Relaxed structures: WGa12

In WGa12, every W atom was replaced by Ti, Nb or Mo. Each began in the structure of WGa12, and the atoms and the lattice relaxed within its symmetry.

WGa12 (Im-3), relaxed in PBEsol (GPAW):
{"group": "Im-3", "cell": {"a": 7.571}, "sites": [["Ga", "24g", 0, 0.3108, 0.1888], ["W", "2a", 0, 0, 0]]}

WGa12 (Im-3), relaxed in AM05 (VASP):
{"group": "Im-3", "cell": {"a": 7.531}, "sites": [["Ga", "24g", 0, 0.3112, 0.1887], ["W", "2a", 0, 0, 0]]}

TiGa12 (Im-3), relaxed in BEEF-vdW (VASP):
{"group": "Im-3", "cell": {"a": 7.8}, "sites": [["Ga", "24g", 0, 0.3103, 0.1881], ["Ti", "2a", 0, 0, 0]]}

NbGa12 (Im-3), relaxed in BEEF-vdW (VASP):
{"group": "Im-3", "cell": {"a": 7.833}, "sites": [["Ga", "24g", 0, 0.3032, 0.198], ["Nb", "2a", 0, 0, 0]]}

MoGa12 (Im-3), relaxed in AM05 (VASP):
{"group": "Im-3", "cell": {"a": 7.526}, "sites": [["Ga", "24g", 0, 0.3119, 0.1872], ["Mo", "2a", 0, 0, 0]]}

MoGa12 (Im-3), relaxed in BEEF-vdW (VASP):
{"group": "Im-3", "cell": {"a": 7.728}, "sites": [["Ga", "24g", 0, 0.3081, 0.1909], ["Mo", "2a", 0, 0, 0]]}
